Computed properties of Sc2CuS2Te2O14 (P-1)

Sc2CuS2Te2O14 was modelled from Y2CuS2Te2O14 (P-1) by replacing Y by Sc.

r2SCAN: meta-GGA DFT (VASP), gave the structure
HSE06: hybrid DFT (VASP), at the r2SCAN geometry

Computing times, on virtual CPUs of a shared Intel Xeon server
Method | k-points | One run
r2SCAN (VASP) | 5×4×4 | 18 min on 16 CPUs
HSE06 (VASP) | 3×2×2 | 24 min on 16 CPUs
One run is the wall time to compute the 21-atom cell from scratch, at fixed geometry with those k-points, plus any analysis of its bands, orbitals and charges, which differs between methods.

An atom moved by 1.3 Å as the cell relaxed, so its bonds may not be those that it was built with. Spin-orbit coupling is left out of the properties listed below, though the crystal holds Te. The formation energy's elemental references include the S8 molecule. The spins were started parallel, and another order may lie lower.

Method | Band gap (eV) | Formation energy (eV/atom) | Spin moment per atom (μB) | Volume per atom (Å³)
r2SCAN | 1.53 | −1.969 | 0.05 | 13.21
HSE06 | 4.15 | n/a | 0.05 | n/a

In r2SCAN the valence edge is mainly Cu d and O p; the conduction edge is mainly Cu d. PBEsol+DMFT in the program w2dynamics has no result, as its Monte Carlo chains kept copper's hole in too low an orbital.

At 0 K, the machine-learned potential SevenNet-l3i5 finds no imaginary vibration in a supercell of 42 atoms.

data_Sc2CuS2Te2O14
_symmetry_space_group_name_H-M 'P-1'
_symmetry_Int_Tables_number 2
_cell_length_a 5.258
_cell_length_b 7.735
_cell_length_c 8.098
_cell_angle_alpha 113.91
_cell_angle_beta 106.47
_cell_angle_gamma 97.43
loop_
_atom_site_label
_atom_site_fract_x
_atom_site_fract_y
_atom_site_fract_z
O1 0.335 0.6876 0.2917
O2 0.0412 0.2617 0.9186
O3 0.7982 0.016 0.5817
O4 0.3899 0.0525 0.1364
O5 0.6109 0.4127 0.3868
O6 0.9615 0.2057 0.2333
O7 0.096 0.3263 0.6628
S1 0.0988 0.7729 0.2797
Cu1 0 0 0
Sc1 0.3204 0.2784 0.4719
Te1 0.6277 0.2635 0.1387